Crystal record: ScInAl2O6 (Imm2)

This crystal was modelled from InAlO3 (Imma; itself made from LaAlO3 by substitution) by replacing 50% of the In by Sc in an ordered pattern.

Method
PBE: plane-wave DFT (GPAW), gave the structure
SevenNet-l3i5: machine-learned potential, relaxed for itself
LAK: meta-GGA DFT (VASP), at the PBE geometry

Computing times, on virtual CPUs of a shared server
Method | k-points | One run
PBE (GPAW) | 6×6×6 | 4.3 min on 8 CPUs
LAK (VASP) | 6×6×6 | not given
SevenNet-l3i5 | n/a | 1.2 s on 1 CPU
One run is the wall time to compute the 10-atom cell from scratch, at fixed geometry with those k-points, plus any analysis of its bands, orbitals and charges, which differs between methods.

Structure
data_ScInAl2O6
_symmetry_space_group_name_H-M 'Imm2'
_symmetry_Int_Tables_number 44
_cell_length_a 5.25
_cell_length_b 7.57
_cell_length_c 5.072
_cell_angle_alpha 90
_cell_angle_beta 90
_cell_angle_gamma 90
loop_
_atom_site_label
_atom_site_fract_x
_atom_site_fract_y
_atom_site_fract_z
O1 0.2466 0.1811 0.2461
O2 0 0 0.635
O3 0 0.5 0.3758
Al1 0 0.2484 0.5004
Sc1 0 0 0.0335
In1 0.5 0 0.4703

Sc has 5 O at 2.02 to 2.17 Å; Al has 6 O at 1.90 to 2.01 Å; In has 5 O at 2.06 to 2.22 Å.

Properties
Method | Band gap (eV) | Formation energy (eV/atom) | Volume per atom (Å³)
PBE | 2.34 | −2.648 | 10.08
SevenNet-l3i5 | n/a | −2.690 | 10.03
LAK | 3.15 | n/a | n/a

In PBE the gap is direct; the valence edge is mainly O p.

Stability
At 0 K, SevenNet-l3i5 finds it unstable, with imaginary vibration at the zone centre (down to 45i cm⁻¹).